Computed properties of Cr3Cu5 (Cmmm)

This crystal was built from Cr3Pd5 (Cmmm) by replacing Pd by Cu.

The geometry is from PBEsol (420 eV cutoff) under symmetry constraints. Values from the machine-learned potential MACE-MPA-0 follow a separate relaxation.

Computing times, on virtual CPUs of a shared Intel Xeon server
Method | k-points | One run
PBEsol | 7×7×9 | 2.3 min on 1 CPU
r2SCAN | 7×7×9 | 99 s on 1 CPU
MACE-MPA-0 | n/a | under 1 s on 1 CPU
PBEsol+DMFT (w2dynamics) | 10×8×8 | not given
One run is the wall time to compute the 8-atom cell from scratch, at fixed geometry with those k-points, plus any analysis of its bands, orbitals and charges, which differs between methods. DMFT's k-points and times are for primitive cells, which can have fewer atoms, and one run covers its bands and all the iterations of its loop.

Bulk Cr3Cu5 was computed with parallel spins. At its relaxed geometry under PBEsol, the lower of two antiparallel starts ends about 25 meV per magnetic atom higher, and no other order was tried.

data_Cr3Cu5
_symmetry_space_group_name_H-M 'Cmmm'
_symmetry_Int_Tables_number 65
_cell_length_a 7.185
_cell_length_b 7.553
_cell_length_c 3.518
_cell_angle_alpha 90
_cell_angle_beta 90
_cell_angle_gamma 90
loop_
_atom_site_label
_atom_site_fract_x
_atom_site_fract_y
_atom_site_fract_z
Cr1 0 0 0
Cr2 0.2282 0 0.5
Cu1 0 0.5 0
Cu2 0.25 0.25 0
Cu3 0 0.2638 0.5

Formation energy (eV/atom): MACE-MPA-0 gives 0.264
Volume per atom (Å³): MACE-MPA-0 gives 12.27
Bulk modulus (GPa): MACE-MPA-0 gives 125

The hybrid HSE06 in a DFT program has no result, as its electronic state failed the program's own checks. Dynamical mean-field theory (PBEsol+DMFT in w2dynamics; U = 4.5 eV and J = 0.7 eV on Cr d) describes the paramagnet at 600 K. Such results depend on U and J. The paramagnet is a bad metal, in which d electrons of Cr scatter too strongly to form quasiparticles, so it has no mass enhancement. It has unscreened d moments of up to 2.8 μB.

At 0 K, PBEsol finds no imaginary vibration at the zone centre. In PBEsol it is unstable against its elements.